Relaxed structures: FeCo2Ge

A uniaxial stress strained FeCo2Ge along [110]. Positive strain is tensile. The atoms and the rest of the lattice relaxed, so that the only stress is the imposed one.

FeCo2Ge (Fm-3m), spin-polarized, relaxed in MS-PBEl (VASP):
{"group": "Fm-3m", "cell": {"a": 5.705}, "sites": [["Co", "8c", 0.25, 0.25, 0.25], ["Fe", "4a", 0, 0, 0], ["Ge", "4b", 0, 0, 0.5]]}

FeCo2Ge (Fm-3m), -1.2% uniaxial strain along [110], spin-polarized, relaxed in r2SCAN (our DFT code):
{"group": "Immm", "cell": {"a": 3.984, "b": 4.032, "c": 5.745}, "sites": [["Co", "4j", 0, 0.5, 0.2499], ["Fe", "2a", 0, 0, 0], ["Ge", "2c", 0, 0, 0.5]]}

FeCo2Ge (Fm-3m), -1.2% uniaxial strain along [110], spin-polarized, relaxed in LDA (VASP):
{"group": "Immm", "cell": {"a": 3.79, "b": 3.904, "c": 5.931}, "sites": [["Co", "4j", 0, 0.5, 0.2486], ["Fe", "2a", 0, 0, 0], ["Ge", "2c", 0, 0, 0.5]]}

FeCo2Ge (Fm-3m), -1.2% uniaxial strain along [110], spin-polarized, relaxed in MS-PBEl (VASP):
{"group": "Immm", "cell": {"a": 3.985, "b": 4.032, "c": 5.75}, "sites": [["Co", "4j", 0, 0.5, 0.2499], ["Fe", "2a", 0, 0, 0], ["Ge", "2c", 0, 0, 0.5]]}

FeCo2Ge (Fm-3m), -1.2% uniaxial strain along [110], spin-polarized, relaxed in HSE06 (our DFT code):
{"group": "Immm", "cell": {"a": 3.995, "b": 4.047, "c": 5.752}, "sites": [["Co", "4j", 0, 0.5, 0.2498], ["Fe", "2a", 0, 0, 0], ["Ge", "2c", 0, 0, 0.5]]}

FeCo2Ge (Fm-3m), +1.2% uniaxial strain along [110], spin-polarized, relaxed in r2SCAN (our DFT code):
{"group": "Immm", "cell": {"a": 4.032, "b": 4.081, "c": 5.666}, "sites": [["Co", "4j", 0, 0.5, 0.2499], ["Fe", "2a", 0, 0, 0], ["Ge", "2c", 0, 0, 0.5]]}

FeCo2Ge (Fm-3m), +1.2% uniaxial strain along [110], spin-polarized, relaxed in PBEsol (our DFT code):
{"group": "Immm", "cell": {"a": 4.002, "b": 4.043, "c": 5.595}, "sites": [["Co", "4j", 0, 0.5, 0.2501], ["Fe", "2a", 0, 0, 0], ["Ge", "2c", 0, 0, 0.5]]}

FeCo2Ge (Fm-3m), +1.2% uniaxial strain along [110], spin-polarized, relaxed in LDA (VASP):
{"group": "Immm", "cell": {"a": 3.984, "b": 3.999, "c": 5.481}, "sites": [["Co", "4j", 0, 0.5, 0.2501], ["Fe", "2a", 0, 0, 0], ["Ge", "2c", 0, 0, 0.5]]}

FeCo2Ge (Fm-3m), +1.2% uniaxial strain along [110], spin-polarized, relaxed in MS-PBEl (VASP):
{"group": "Immm", "cell": {"a": 4.036, "b": 4.082, "c": 5.664}, "sites": [["Co", "4j", 0, 0.5, 0.2499], ["Fe", "2a", 0, 0, 0], ["Ge", "2c", 0, 0, 0.5]]}

FeCo2Ge (Fm-3m), +2.4% uniaxial strain along [110], spin-polarized, relaxed in r2SCAN (our DFT code):
{"group": "Immm", "cell": {"a": 4.03, "b": 4.13, "c": 5.635}, "sites": [["Co", "4j", 0, 0.5, 0.2498], ["Fe", "2a", 0, 0, 0], ["Ge", "2c", 0, 0, 0.5]]}

FeCo2Ge (Fm-3m), +2.4% uniaxial strain along [110], spin-polarized, relaxed in PBEsol (our DFT code):
{"group": "Immm", "cell": {"a": 4.005, "b": 4.091, "c": 5.549}, "sites": [["Co", "4j", 0, 0.5, 0.2503], ["Fe", "2a", 0, 0, 0], ["Ge", "2c", 0, 0, 0.5]]}

FeCo2Ge (Fm-3m), +2.4% uniaxial strain along [110], spin-polarized, relaxed in MS-PBEl (VASP):
{"group": "Immm", "cell": {"a": 4.036, "b": 4.131, "c": 5.631}, "sites": [["Co", "4j", 0, 0.5, 0.2498], ["Fe", "2a", 0, 0, 0], ["Ge", "2c", 0, 0, 0.5]]}

FeCo2Ge (Fm-3m), +2.4% uniaxial strain along [110], spin-polarized, relaxed in HSE06 (our DFT code):
{"group": "Immm", "cell": {"a": 4.04, "b": 4.141, "c": 5.655}, "sites": [["Co", "4j", 0, 0.5, 0.2498], ["Fe", "2a", 0, 0, 0], ["Ge", "2c", 0, 0, 0.5]]}

FeCo2Ge (Fm-3m), +2.4% uniaxial strain along [110], other dimensions held, spin-polarized, relaxed in r2SCAN (our DFT code):
{"group": "Immm", "cell": {"a": 4.033, "b": 4.13, "c": 5.703}, "sites": [["Co", "4j", 0, 0.5, 0.2498], ["Fe", "2a", 0, 0, 0], ["Ge", "2c", 0, 0, 0.5]]}

FeCo2Ge (Fm-3m), +2.4% uniaxial strain along [110], other dimensions held, spin-polarized, relaxed in PBEsol (our DFT code):
{"group": "Immm", "cell": {"a": 3.995, "b": 4.091, "c": 5.65}, "sites": [["Co", "4j", 0, 0.5, 0.2502], ["Fe", "2a", 0, 0, 0], ["Ge", "2c", 0, 0, 0.5]]}

FeCo2Ge (Fm-3m), +2.4% uniaxial strain along [110], other dimensions held, spin-polarized, relaxed in LDA (VASP):
{"group": "Immm", "cell": {"a": 3.952, "b": 4.047, "c": 5.589}, "sites": [["Co", "4j", 0, 0.5, 0.2502], ["Fe", "2a", 0, 0, 0], ["Ge", "2c", 0, 0, 0.5]]}

FeCo2Ge (Fm-3m), +2.4% uniaxial strain along [110], other dimensions held, spin-polarized, relaxed in MS-PBEl (VASP):
{"group": "Immm", "cell": {"a": 4.034, "b": 4.131, "c": 5.705}, "sites": [["Co", "4j", 0, 0.5, 0.2497], ["Fe", "2a", 0, 0, 0], ["Ge", "2c", 0, 0, 0.5]]}

FeCo2Ge (Fm-3m), +2.4% uniaxial strain along [110], other dimensions held, spin-polarized, relaxed in HSE06 (our DFT code):
{"group": "Immm", "cell": {"a": 4.044, "b": 4.141, "c": 5.719}, "sites": [["Co", "4j", 0, 0.5, 0.2498], ["Fe", "2a", 0, 0, 0], ["Ge", "2c", 0, 0, 0.5]]}
